Cubic CsGaCl3 from first principles

This crystal was modelled from CsTlCl3 (P1) by replacing Tl by Ga, then relaxing it anew from a structure of space group Fm-3m.

Method
r2SCAN: meta-GGA DFT (VASP), gave the structure
PBEsol: plane-wave DFT (GPAW), relaxed for itself
SevenNet-0: machine-learned potential, relaxed for itself

Computing times, on virtual CPUs of a shared Intel Xeon server
Method | k-points | One run
r2SCAN (VASP) | 5×5×5 | not given
r2SCAN (GPAW) | 5×5×5 | 13 min on 8 CPUs
PBEsol (GPAW) | 5×5×5 | 72 s on 2 CPUs
r2SCAN+D3(BJ) (GPAW) | 5×5×5 | 4.7 min on 2 CPUs
SevenNet-0 | n/a | under 1 s on 1 CPU
One run is the wall time to compute the 10-atom cell from scratch, at fixed geometry with those k-points, plus any analysis of its bands, orbitals and charges, which differs between methods.

Structure
The crystal is cubic (Fm-3m). Its primitive cell in JSON:
{"lattice_angstrom": [[0.0, 5.2526, 5.2526], [5.2526, 0.0, 5.2526], [5.2526, 5.2526, 0.0]], "species": ["Cl", "Cl", "Cl", "Cl", "Cl", "Cl", "Cs", "Cs", "Ga", "Ga"], "fractional": [[0.7724, 0.2276, 0.2276], [0.2276, 0.2276, 0.7724], [0.2276, 0.7724, 0.7724], [0.2276, 0.7724, 0.2276], [0.7724, 0.2276, 0.7724], [0.7724, 0.7724, 0.2276], [0.75, 0.75, 0.75], [0.25, 0.25, 0.25], [0.5, 0.5, 0.5], [0.0, 0.0, 0.0]]}

Properties
Band gap (eV): r2SCAN gives 2.03, PBEsol gives 1.23
Formation energy (eV/atom): r2SCAN gives −1.635, PBEsol gives −1.502, SevenNet-0 gives −1.505
Volume per atom (Å³): r2SCAN gives 28.98, PBEsol gives 27.68, SevenNet-0 gives 29.78
Bulk modulus (GPa): r2SCAN gives 23, PBEsol gives 25, SevenNet-0 gives 21
Harmonic-mean electron mass (m_e): r2SCAN gives 0.355, PBEsol gives 0.307

In r2SCAN the gap is indirect; the valence edge is mainly Cl p and Ga s.

Stability
At 0 K, PBEsol finds no imaginary vibration at the zone centre, though SevenNet-0 finds a vibration that is very soft or unstable.